Crystal record: PbZrNAs (P3m1)

PbZrNAs was modelled from PbTiNAs (P3m1; itself made from InN by substitution) by replacing Ti by V, then replacing V by Zr.

VASP relaxed the cell in rev-vdW-DF2, with PBE PAW potentials (N, As, Zr_sv, Pb_d), a 520 eV cutoff, Gaussian smearing of 0.1 eV. That geometry also served for r2SCAN+rVV10 (VASP).

Computing times, on virtual CPUs of a shared server
Method | k-points | One run
rev-vdW-DF2 (VASP) | 14×14×5 | 1.8 min on 4 CPUs
r2SCAN+rVV10 (VASP) | 14×14×5 | 7 min on 2 CPUs
One run is the wall time to compute the 4-atom cell from scratch, at fixed geometry with those k-points, plus any analysis of its bands, orbitals and charges, which differs between methods.

A machine-learned potential finds that this structure, once disturbed, distorts and gains at least 145 meV per atom. The density of states is a broadened average over interpolated bands, and can be 20% or more from the value at the Fermi level itself. The Fermi velocity is from interpolated bands, which at times puts it 10 to 20% too low.

The crystal is trigonal (P3m1). Its primitive cell in extended XYZ format, in Å:
4
Lattice="3.461 0 0 -1.7305 2.9973 0 0 0 8.6143" pbc="T T T"
N 1.73 0.999 3.6
Zr 0 0 4.113
As 0 0 6.793
Pb 1.73 0.999 0.656

Property | Method and value
Formation energy (eV/atom) | rev-vdW-DF2 gives −0.523
Volume per atom (Å³) | rev-vdW-DF2 gives 22.34
Density of states at E_F (states/eV per atom) | rev-vdW-DF2 gives 0.41, r2SCAN+rVV10 gives 0.38
Mean Fermi velocity (10⁵ m/s) | rev-vdW-DF2 gives 7.0, r2SCAN+rVV10 gives 7.6

It has no band gap in rev-vdW-DF2, and the states at the Fermi level are mainly As p and Zr d.